Crystal record: Pb2AsI (R-3m)

The starting structure is a calculated one, made by putting other elements into a structure from the Materials Project or the Crystallography Open Database and relaxing it with the learned potential PET-OMat.

Structure relaxed by r2SCAN in our DFT code. Relaxed separately: PBEsol (our DFT code), r2SCAN+rVV10+SOC (our DFT code) and the machine-learned potential PET-OMAD-S.

Computing times, on virtual CPUs of a shared Intel Xeon server
Method | k-points | One run
r2SCAN (our DFT code) | 11×11×11 | 2.2 min on 2 CPUs
PBEsol (our DFT code) | 11×11×11 | 2.9 min on 1 CPU
OFR2 (VASP) | 11×11×11 | not given
r2SCAN+rVV10+SOC (our DFT code) | 11×11×11 | 2 min on 6 CPUs
HSE06 (VASP) | 10×10×10 | not given
HSEsol (VASP) | 6×6×6 | not given
PET-OMAD-S | n/a | under 1 s on 1 CPU
One run is the wall time to compute the 4-atom cell from scratch, at fixed geometry with those k-points, plus any analysis of its bands, orbitals and charges, which differs between methods. HSE06 (VASP) takes its exact exchange from every second k-point along each axis.

The formation energy's elemental references include the I2 molecule. The density of states is a broadened average over interpolated bands, and can be 20% or more from the value at the Fermi level itself.

data_Pb2AsI
_symmetry_space_group_name_H-M 'R-3m'
_symmetry_Int_Tables_number 166
_cell_length_a 4.43
_cell_length_b 4.43
_cell_length_c 23.538
_cell_angle_alpha 90
_cell_angle_beta 90
_cell_angle_gamma 120
loop_
_atom_site_label
_atom_site_fract_x
_atom_site_fract_y
_atom_site_fract_z
As1 0 0 0
I1 0 0 0.5
Pb1 0 0 0.2677

Property | Method and value
Formation energy (eV/atom) | r2SCAN gives −0.455, PBEsol gives −0.351, r2SCAN+rVV10+SOC gives −0.402, PET-OMAD-S gives −0.328
Volume per atom (Å³) | r2SCAN gives 33.34, PBEsol gives 31.86, r2SCAN+rVV10+SOC gives 32.41, PET-OMAD-S gives 31.85
Bulk modulus (GPa) | PET-OMAD-S gives 36
Density of states at E_F (states/eV per atom) | r2SCAN gives 0.03, PBEsol gives 0.07, r2SCAN+rVV10+SOC gives 0.07
Shear modulus (GPa) | PET-OMAD-S gives 15
Debye temperature from elasticity (K) | PET-OMAD-S gives 143
Highest phonon at Γ (cm⁻¹) | r2SCAN gives 137, PBEsol gives 134, PET-OMAD-S gives 123

It has no band gap in r2SCAN, and the states at the Fermi level are mainly Pb p and As p. It has none in HSE06 either.

At 0 K, r2SCAN finds no imaginary vibration at the zone centre.